Relaxed structures: Ag3Te

One point defect at a time was put into Ag3Te: Ag vacancy; Te vacancy. The perfect cell has 32 atoms. Its lattice was held, and the atoms relaxed.

A neutral Ag vacancy in Ag3Te (Pm-3m), 32-atom cell, relaxed in r2SCAN:
{"group": "P4/mmm", "cell": {"a": 8.634, "c": 8.634}, "sites": [["Ag", "1b", 0, 0, 0.5], ["Ag", "1c", 0.5, 0.5, 0], ["Ag", "1d", 0.5, 0.5, 0.5], ["Ag", "2e", 0, 0.5, 0.5], ["Ag", "2f", 0, 0.5, 0], ["Ag", "8s", 0, 0.2644, 0.2496], ["Ag", "8t", 0.2578, 0.5, 0.2464], ["Te", "4j", 0.2394, 0.2394, 0], ["Te", "4k", 0.2448, 0.2448, 0.5]]}

A neutral Ag vacancy in Ag3Te (Pm-3m), 32-atom cell, relaxed in PBEsol:
{"group": "P4/mmm", "cell": {"a": 8.493, "c": 8.493}, "sites": [["Ag", "1b", 0, 0, 0.5], ["Ag", "1c", 0.5, 0.5, 0], ["Ag", "1d", 0.5, 0.5, 0.5], ["Ag", "2e", 0, 0.5, 0.5], ["Ag", "2f", 0, 0.5, 0], ["Ag", "8s", 0, 0.2513, 0.2502], ["Ag", "8t", 0.2527, 0.5, 0.2463], ["Te", "4j", 0.2418, 0.2418, 0], ["Te", "4k", 0.2494, 0.2494, 0.5]]}

A neutral Te vacancy in Ag3Te (Pm-3m), 32-atom cell, relaxed in r2SCAN:
{"group": "Pm-3m", "cell": {"a": 8.634}, "sites": [["Ag", "12i", 0, 0.2384, 0.2384], ["Ag", "12j", 0.2486, 0.2486, 0.5], ["Te", "1b", 0.5, 0.5, 0.5], ["Te", "3c", 0, 0.5, 0.5], ["Te", "3d", 0, 0, 0.5]]}

A neutral Te vacancy in Ag3Te (Pm-3m), 32-atom cell, relaxed in PBEsol:
{"group": "Pm-3m", "cell": {"a": 8.493}, "sites": [["Ag", "12i", 0, 0.2404, 0.2404], ["Ag", "12j", 0.2485, 0.2485, 0.5], ["Te", "1b", 0.5, 0.5, 0.5], ["Te", "3c", 0, 0.5, 0.5], ["Te", "3d", 0, 0, 0.5]]}
